Relaxed structures: AgAu2Pb

Biaxial strain was applied to AgAu2Pb in the (100) plane. Positive strain is tensile. Indices refer to the conventional cell of the ordered crystal (Cmc21). The atoms and the rest of the lattice relaxed, so that the only stress is the imposed one.

AgAu2Pb (Cmc21), -0.75% biaxial strain in the (100) plane, relaxed in PBEsol:
{"group": "Cmc2_1", "cell": {"a": 3.373, "b": 10.82, "c": 8.785}, "sites": [["Ag", "4a", 0, 0.3642, 0.0204], ["Au", "4a", 0, 0.2253, 0.7513], ["Au", "4a", 0, 0.3662, 0.482], ["Pb", "4a", 0, 0.041, 0.2462]]}

AgAu2Pb (Cmc21), -0.75% biaxial strain in the (100) plane, relaxed in HSE06:
{"group": "Cmc2_1", "cell": {"a": 3.536, "b": 10.854, "c": 8.776}, "sites": [["Ag", "4a", 0, 0.3642, 0.0228], ["Au", "4a", 0, 0.2222, 0.7528], ["Au", "4a", 0, 0.367, 0.4812], ["Pb", "4a", 0, 0.0465, 0.2432]]}

AgAu2Pb (Cmc21), -1.5% biaxial strain in the (100) plane, relaxed in PBEsol:
{"group": "Cmc2_1", "cell": {"a": 3.441, "b": 10.738, "c": 8.718}, "sites": [["Ag", "4a", 0, 0.364, 0.0218], ["Au", "4a", 0, 0.2246, 0.7515], ["Au", "4a", 0, 0.3671, 0.4808], ["Pb", "4a", 0, 0.0433, 0.2458]]}

AgAu2Pb (Cmc21), -1.5% biaxial strain in the (100) plane, relaxed in HSE06:
{"group": "Cmc2_1", "cell": {"a": 3.592, "b": 10.772, "c": 8.71}, "sites": [["Ag", "4a", 0, 0.3641, 0.0245], ["Au", "4a", 0, 0.2222, 0.753], ["Au", "4a", 0, 0.3675, 0.4795], ["Pb", "4a", 0, 0.0481, 0.243]]}

AgAu2Pb (Cmc21), -2.25% biaxial strain in the (100) plane, relaxed in PBEsol:
{"group": "Cmc2_1", "cell": {"a": 3.504, "b": 10.656, "c": 8.652}, "sites": [["Ag", "4a", 0, 0.3639, 0.0231], ["Au", "4a", 0, 0.2239, 0.7516], ["Au", "4a", 0, 0.3675, 0.4796], ["Pb", "4a", 0, 0.0455, 0.2456]]}

AgAu2Pb (Cmc21), -2.25% biaxial strain in the (100) plane, relaxed in HSE06:
{"group": "Cmc2_1", "cell": {"a": 3.642, "b": 10.69, "c": 8.644}, "sites": [["Ag", "4a", 0, 0.3641, 0.0262], ["Au", "4a", 0, 0.222, 0.753], ["Au", "4a", 0, 0.3677, 0.478], ["Pb", "4a", 0, 0.0497, 0.2428]]}

AgAu2Pb (Cmc21), -2.25% biaxial strain in the (100) plane, other dimensions held, relaxed in PBEsol:
{"group": "Cmc2_1", "cell": {"a": 3.316, "b": 10.656, "c": 8.652}, "sites": [["Ag", "4a", 0, 0.3654, 0.021], ["Au", "4a", 0, 0.2281, 0.7506], ["Au", "4a", 0, 0.3679, 0.4807], ["Pb", "4a", 0, 0.039, 0.2478]]}

AgAu2Pb (Cmc21), -2.25% biaxial strain in the (100) plane, other dimensions held, relaxed in HSE06:
{"group": "Cmc2_1", "cell": {"a": 3.473, "b": 10.69, "c": 8.644}, "sites": [["Ag", "4a", 0, 0.365, 0.0234], ["Au", "4a", 0, 0.2257, 0.7516], ["Au", "4a", 0, 0.3686, 0.4793], ["Pb", "4a", 0, 0.0438, 0.2457]]}
